Relaxed structures: MgY

Superlattices of MgY and MgLi were built with (001) interfaces. Each has n planes of Y and then n of Li, and n was varied. Each stands free: its atoms and lattice relaxed, so the two kinds of layer share one in-plane lattice. The two pure crystals are given unstrained, in the same structure.

MgY (Pm-3m), relaxed in WC (GPAW):
{"group": "Pm-3m", "cell": {"a": 3.756}, "sites": [["Mg", "1a", 0, 0, 0], ["Y", "1b", 0.5, 0.5, 0.5]]}

Mg2LiY (P4/mmm), 1 + 1 superlattice, relaxed in PBEsol (our DFT code):
{"group": "P4/mmm", "cell": {"a": 3.518, "c": 7.65}, "sites": [["Li", "1c", 0.5, 0.5, 0], ["Mg", "2g", 0, 0, 0.2162], ["Y", "1d", 0.5, 0.5, 0.5]]}

Mg2LiY (P4/mmm), 1 + 1 superlattice, relaxed in WC (GPAW):
{"group": "P4/mmm", "cell": {"a": 3.523, "c": 7.648}, "sites": [["Li", "1c", 0.5, 0.5, 0], ["Mg", "2g", 0, 0, 0.2174], ["Y", "1d", 0.5, 0.5, 0.5]]}

Mg2LiY (P4/mmm), 1 + 1 superlattice, relaxed in HSE06 (our DFT code):
{"group": "P4/mmm", "cell": {"a": 3.562, "c": 7.705}, "sites": [["Li", "1c", 0.5, 0.5, 0], ["Mg", "2g", 0, 0, 0.2147], ["Y", "1d", 0.5, 0.5, 0.5]]}

Mg2LiY (P4/mmm), 2 + 2 superlattice, relaxed in r2SCAN (our DFT code):
{"group": "P4/mmm", "cell": {"a": 3.666, "c": 14.574}, "sites": [["Li", "2g", 0, 0, 0.1134], ["Mg", "1c", 0.5, 0.5, 0], ["Mg", "1d", 0.5, 0.5, 0.5], ["Mg", "2h", 0.5, 0.5, 0.2221], ["Y", "2g", 0, 0, 0.3672]]}

Mg2LiY (P4/mmm), 2 + 2 superlattice, relaxed in PBEsol (our DFT code):
{"group": "P4/mmm", "cell": {"a": 3.631, "c": 14.417}, "sites": [["Li", "2g", 0, 0, 0.1139], ["Mg", "1c", 0.5, 0.5, 0], ["Mg", "1d", 0.5, 0.5, 0.5], ["Mg", "2h", 0.5, 0.5, 0.2243], ["Y", "2g", 0, 0, 0.3685]]}

Mg2LiY (P4/mmm), 2 + 2 superlattice, relaxed in HSE06 (our DFT code):
{"group": "P4/mmm", "cell": {"a": 3.679, "c": 14.522}, "sites": [["Li", "2g", 0, 0, 0.1141], ["Mg", "1c", 0.5, 0.5, 0], ["Mg", "1d", 0.5, 0.5, 0.5], ["Mg", "2h", 0.5, 0.5, 0.2235], ["Y", "2g", 0, 0, 0.3687]]}

Mg2LiY (P4/mmm), 3 + 3 superlattice, relaxed in r2SCAN (our DFT code):
{"group": "P4/mmm", "cell": {"a": 3.584, "c": 22.723}, "sites": [["Li", "1a", 0, 0, 0], ["Li", "2g", 0, 0, 0.1478], ["Mg", "2h", 0.5, 0.5, 0.0723], ["Mg", "2h", 0.5, 0.5, 0.2184], ["Mg", "2h", 0.5, 0.5, 0.4087], ["Y", "1b", 0, 0, 0.5], ["Y", "2g", 0, 0, 0.316]]}

Mg2LiY (P4/mmm), 3 + 3 superlattice, relaxed in PBEsol (our DFT code):
{"group": "P4/mmm", "cell": {"a": 3.573, "c": 22.221}, "sites": [["Li", "1a", 0, 0, 0], ["Li", "2g", 0, 0, 0.1495], ["Mg", "2h", 0.5, 0.5, 0.0732], ["Mg", "2h", 0.5, 0.5, 0.2219], ["Mg", "2h", 0.5, 0.5, 0.4101], ["Y", "1b", 0, 0, 0.5], ["Y", "2g", 0, 0, 0.3191]]}

Mg2LiY (P4/mmm), 3 + 3 superlattice, relaxed in HSE06 (our DFT code):
{"group": "P4/mmm", "cell": {"a": 3.59, "c": 22.72}, "sites": [["Li", "1a", 0, 0, 0], ["Li", "2g", 0, 0, 0.1483], ["Mg", "2h", 0.5, 0.5, 0.0723], ["Mg", "2h", 0.5, 0.5, 0.2187], ["Mg", "2h", 0.5, 0.5, 0.4086], ["Y", "1b", 0, 0, 0.5], ["Y", "2g", 0, 0, 0.316]]}

Mg2LiY (P4/mmm), 4 + 4 superlattice, relaxed in r2SCAN (our DFT code):
{"group": "P4/mmm", "cell": {"a": 3.62, "c": 29.731}, "sites": [["Li", "2g", 0, 0, 0.055], ["Li", "2g", 0, 0, 0.1664], ["Mg", "1c", 0.5, 0.5, 0], ["Mg", "1d", 0.5, 0.5, 0.5], ["Mg", "2h", 0.5, 0.5, 0.1092], ["Mg", "2h", 0.5, 0.5, 0.2199], ["Mg", "2h", 0.5, 0.5, 0.3625], ["Y", "2g", 0, 0, 0.2933], ["Y", "2g", 0, 0, 0.4307]]}

Mg2LiY (P4/mmm), 4 + 4 superlattice, relaxed in PBEsol (our DFT code):
{"group": "P4/mmm", "cell": {"a": 3.591, "c": 29.305}, "sites": [["Li", "2g", 0, 0, 0.0555], ["Li", "2g", 0, 0, 0.168], ["Mg", "1c", 0.5, 0.5, 0], ["Mg", "1d", 0.5, 0.5, 0.5], ["Mg", "2h", 0.5, 0.5, 0.1106], ["Mg", "2h", 0.5, 0.5, 0.2225], ["Mg", "2h", 0.5, 0.5, 0.3637], ["Y", "2g", 0, 0, 0.2956], ["Y", "2g", 0, 0, 0.4312]]}

Mg2LiY (P4/mmm), 4 + 4 superlattice, relaxed in HSE06 (our DFT code):
{"group": "P4/mmm", "cell": {"a": 3.631, "c": 29.684}, "sites": [["Li", "2g", 0, 0, 0.0553], ["Li", "2g", 0, 0, 0.1669], ["Mg", "1c", 0.5, 0.5, 0], ["Mg", "1d", 0.5, 0.5, 0.5], ["Mg", "2h", 0.5, 0.5, 0.1093], ["Mg", "2h", 0.5, 0.5, 0.2205], ["Mg", "2h", 0.5, 0.5, 0.3624], ["Y", "2g", 0, 0, 0.2938], ["Y", "2g", 0, 0, 0.43]]}

MgLi (Pm-3m), relaxed in r2SCAN (our DFT code):
{"group": "Pm-3m", "cell": {"a": 3.429}, "sites": [["Li", "1b", 0.5, 0.5, 0.5], ["Mg", "1a", 0, 0, 0]]}

MgLi (Pm-3m), relaxed in WC (GPAW):
{"group": "Pm-3m", "cell": {"a": 3.424}, "sites": [["Li", "1b", 0.5, 0.5, 0.5], ["Mg", "1a", 0, 0, 0]]}

MgLi (Pm-3m), relaxed in HSE06 (our DFT code):
{"group": "Pm-3m", "cell": {"a": 3.433}, "sites": [["Li", "1b", 0.5, 0.5, 0.5], ["Mg", "1a", 0, 0, 0]]}
